Relaxed structures: SnSi5N8

In SnSi5N8, every Sn atom was replaced by Zr or Hf. Each began in the structure of SnSi5N8, and the atoms and the lattice relaxed within its symmetry.

SnSi5N8 (R-3m), relaxed in revTPSS (VASP):
{"group": "R-3m", "cell": {"a": 5.622, "c": 14.046}, "sites": [["N", "6c", 0, 0, 0.2448], ["N", "18h", 0.0049, 0.5025, 0.7609], ["Si", "6c", 0, 0, 0.3799], ["Si", "9d", 0, 0.5, 0.5], ["Sn", "3a", 0, 0, 0]]}

HfSi5N8 (R-3m), relaxed in revTPSS (VASP):
{"group": "R-3m", "cell": {"a": 5.644, "c": 14.026}, "sites": [["Hf", "3a", 0, 0, 0], ["N", "6c", 0, 0, 0.2423], ["N", "18h", 0.0022, 0.5011, 0.76], ["Si", "6c", 0, 0, 0.3806], ["Si", "9d", 0, 0.5, 0.5]]}
